Relaxed structures: Bi4Te4SeS

A uniaxial stress strained Bi4Te4SeS along [010]. Positive strain is tensile. Indices refer to the conventional cell of the ordered crystal (P2/m). On the hexagonal axes of the simpler crystal in which S and Se aren't told apart, [010] is of the type <11-20>. The atoms and the rest of the lattice relaxed, so that the only stress is the imposed one.

Bi4Te4SeS (P2/m), relaxed in HSE06+D3 (VASP):
{"group": "P2/m", "cell": {"a": 7.385, "b": 4.262, "c": 10.475, "beta": 103.54}, "sites": [["Bi", "2m", 0.3889, 0, 0.1784], ["Bi", "2n", 0.1043, 0.5, 0.8273], ["S", "1a", 0, 0, 0], ["Se", "1e", 0.5, 0.5, 0], ["Te", "2m", 0.2171, 0, 0.6562], ["Te", "2n", 0.2823, 0.5, 0.3514]]}

Bi4Te4SeS (P2/m), -0.75% uniaxial strain along [010], relaxed in HSE06+D3 (VASP):
{"group": "P2/m", "cell": {"a": 7.398, "b": 4.23, "c": 10.523, "beta": 103.78}, "sites": [["Bi", "2m", 0.3893, 0, 0.1784], ["Bi", "2n", 0.1041, 0.5, 0.8274], ["S", "1a", 0, 0, 0], ["Se", "1e", 0.5, 0.5, 0], ["Te", "2m", 0.2168, 0, 0.6563], ["Te", "2n", 0.2825, 0.5, 0.3513]]}

Bi4Te4SeS (P2/m), -0.75% uniaxial strain along [010], relaxed in rev-vdW-DF2 (VASP):
{"group": "P2/m", "cell": {"a": 7.466, "b": 4.27, "c": 10.407, "beta": 104.1}, "sites": [["Bi", "2m", 0.3899, 0, 0.1809], ["Bi", "2n", 0.103, 0.5, 0.825], ["S", "1a", 0, 0, 0], ["Se", "1e", 0.5, 0.5, 0], ["Te", "2m", 0.2139, 0, 0.6483], ["Te", "2n", 0.2851, 0.5, 0.3597]]}

Bi4Te4SeS (P2/m), -0.75% uniaxial strain along [010], relaxed in r2SCAN+D3(BJ) (VASP):
{"group": "P2/m", "cell": {"a": 7.424, "b": 4.245, "c": 10.556, "beta": 103.83}, "sites": [["Bi", "2m", 0.3894, 0, 0.1781], ["Bi", "2n", 0.1041, 0.5, 0.8277], ["S", "1a", 0, 0, 0], ["Se", "1e", 0.5, 0.5, 0], ["Te", "2m", 0.2164, 0, 0.6558], ["Te", "2n", 0.2826, 0.5, 0.3517]]}

Bi4Te4SeS (P2/m), -1.5% uniaxial strain along [010], relaxed in HSE06+D3 (VASP):
{"group": "P2/m", "cell": {"a": 7.41, "b": 4.198, "c": 10.568, "beta": 104.01}, "sites": [["Bi", "2m", 0.3896, 0, 0.1784], ["Bi", "2n", 0.104, 0.5, 0.8276], ["S", "1a", 0, 0, 0], ["Se", "1e", 0.5, 0.5, 0], ["Te", "2m", 0.2165, 0, 0.6563], ["Te", "2n", 0.2827, 0.5, 0.3513]]}

Bi4Te4SeS (P2/m), -1.5% uniaxial strain along [010], relaxed in rev-vdW-DF2 (VASP):
{"group": "P2/m", "cell": {"a": 7.477, "b": 4.237, "c": 10.455, "beta": 104.33}, "sites": [["Bi", "2m", 0.3902, 0, 0.1809], ["Bi", "2n", 0.1029, 0.5, 0.8252], ["S", "1a", 0, 0, 0], ["Se", "1e", 0.5, 0.5, 0], ["Te", "2m", 0.2137, 0, 0.6484], ["Te", "2n", 0.2852, 0.5, 0.3596]]}

Bi4Te4SeS (P2/m), -1.5% uniaxial strain along [010], relaxed in r2SCAN+D3(BJ) (VASP):
{"group": "P2/m", "cell": {"a": 7.436, "b": 4.213, "c": 10.601, "beta": 104.06}, "sites": [["Bi", "2m", 0.3897, 0, 0.1782], ["Bi", "2n", 0.104, 0.5, 0.8278], ["S", "1a", 0, 0, 0], ["Se", "1e", 0.5, 0.5, 0], ["Te", "2m", 0.2161, 0, 0.6558], ["Te", "2n", 0.2828, 0.5, 0.3516]]}

Bi4Te4SeS (P2/m), -2.25% uniaxial strain along [010], relaxed in HSE06+D3 (VASP):
{"group": "P2/m", "cell": {"a": 7.422, "b": 4.166, "c": 10.611, "beta": 104.23}, "sites": [["Bi", "2m", 0.3899, 0, 0.1785], ["Bi", "2n", 0.1039, 0.5, 0.8276], ["S", "1a", 0, 0, 0], ["Se", "1e", 0.5, 0.5, 0], ["Te", "2m", 0.2162, 0, 0.6564], ["Te", "2n", 0.2828, 0.5, 0.3512]]}

Bi4Te4SeS (P2/m), -2.25% uniaxial strain along [010], relaxed in rev-vdW-DF2 (VASP):
{"group": "P2/m", "cell": {"a": 7.49, "b": 4.205, "c": 10.5, "beta": 104.56}, "sites": [["Bi", "2m", 0.3905, 0, 0.181], ["Bi", "2n", 0.1028, 0.5, 0.8253], ["S", "1a", 0, 0, 0], ["Se", "1e", 0.5, 0.5, 0], ["Te", "2m", 0.2134, 0, 0.6485], ["Te", "2n", 0.2854, 0.5, 0.3595]]}

Bi4Te4SeS (P2/m), -2.25% uniaxial strain along [010], relaxed in r2SCAN+D3(BJ) (VASP):
{"group": "P2/m", "cell": {"a": 7.448, "b": 4.181, "c": 10.645, "beta": 104.29}, "sites": [["Bi", "2m", 0.3899, 0, 0.1782], ["Bi", "2n", 0.1039, 0.5, 0.8279], ["S", "1a", 0, 0, 0], ["Se", "1e", 0.5, 0.5, 0], ["Te", "2m", 0.2159, 0, 0.6558], ["Te", "2n", 0.2829, 0.5, 0.3517]]}

Bi4Te4SeS (P2/m), -2.25% uniaxial strain along [010], other dimensions held, relaxed in HSE06+D3 (VASP):
{"group": "P2/m", "cell": {"a": 7.384, "b": 4.166, "c": 10.482, "beta": 103.53}, "sites": [["Bi", "2m", 0.388, 0, 0.18], ["Bi", "2n", 0.1056, 0.5, 0.8264], ["S", "1a", 0, 0, 0], ["Se", "1e", 0.5, 0.5, 0], ["Te", "2m", 0.2198, 0, 0.6532], ["Te", "2n", 0.2791, 0.5, 0.3546]]}

Bi4Te4SeS (P2/m), -2.25% uniaxial strain along [010], other dimensions held, relaxed in rev-vdW-DF2 (VASP):
{"group": "P2/m", "cell": {"a": 7.452, "b": 4.205, "c": 10.363, "beta": 103.85}, "sites": [["Bi", "2m", 0.3888, 0, 0.1822], ["Bi", "2n", 0.1042, 0.5, 0.8243], ["S", "1a", 0, 0, 0], ["Se", "1e", 0.5, 0.5, 0], ["Te", "2m", 0.2167, 0, 0.6457], ["Te", "2n", 0.2821, 0.5, 0.3626]]}

Bi4Te4SeS (P2/m), -2.25% uniaxial strain along [010], other dimensions held, relaxed in r2SCAN+D3(BJ) (VASP):
{"group": "P2/m", "cell": {"a": 7.411, "b": 4.181, "c": 10.514, "beta": 103.58}, "sites": [["Bi", "2m", 0.3879, 0, 0.1795], ["Bi", "2n", 0.1057, 0.5, 0.8269], ["S", "1a", 0, 0, 0], ["Se", "1e", 0.5, 0.5, 0], ["Te", "2m", 0.2196, 0, 0.6531], ["Te", "2n", 0.2791, 0.5, 0.3546]]}
